Y3Pd2Al7 (R-3m)

The starting structure is a calculated one from the Alexandria database (agm003352020).

How was it computed?
We optimised the atoms and lattice with plane-wave r2SCAN in our DFT code, keeping the symmetry. For comparison we relaxed it with PBEsol (our DFT code), the machine-learned potential PET-MAD-S 1.6 and the hybrid HSE06 (our DFT code).

Computing times, on virtual CPUs of a shared AMD EPYC server
Method | k-points | One run
r2SCAN (our DFT code) | 7×7×7 | 63 s on 1 CPU
r2SCAN (VASP) | 7×7×7 | not given
PBEsol (our DFT code) | 7×7×7 | 47 s on 1 CPU
rMGGAC (VASP) | 7×7×7 | not given
r2SCAN+D3(BJ) (our DFT code) | 7×7×7 | 46 s on 1 CPU
HSE06 (our DFT code) | 7×7×7 | 38 s on 12 CPUs
PET-MAD-S 1.6 | n/a | under 1 s on 1 CPU
One run is the wall time to compute the 12-atom cell from scratch, at fixed geometry with those k-points, plus any analysis of its bands, orbitals and charges, which differs between methods.

HSE06 tends to make a metal's bands too wide and its moments too large, so a GGA is often nearer to measurement. The density of states is a broadened average over interpolated bands, and can be 20% or more from the value at the Fermi level itself.

Where are the atoms?
The crystal is trigonal, R-3m (No. 166, hexagonal axes), with a = 5.487 Å, c = 25.966 Å. Its sites are Al 3b (0, 0, 1/2), 18h (0.5030, 0.0060, 0.0791); Y 3a (0, 0, 0), 6c (0, 0, 0.1437); Pd 6c (0, 0, 0.3355).

What is known of its stability?
At 0 K, PBEsol finds no imaginary vibration at the zone centre.

What does the calculation predict?
Property | Method and value
Formation energy (eV/atom) | r2SCAN gives −0.762, PBEsol gives −0.717, PET-MAD-S 1.6 gives −0.763, HSE06 gives −0.814
Bulk modulus (GPa) | PBEsol gives 99, PET-MAD-S 1.6 gives 86, HSE06 gives 97
Density of states within 0.4 eV of E_F (states/eV per atom) | r2SCAN gives 0.45, PBEsol gives 0.49, HSE06 gives 0.39
Shear modulus (GPa) | PBEsol gives 64, PET-MAD-S 1.6 gives 61, HSE06 gives 66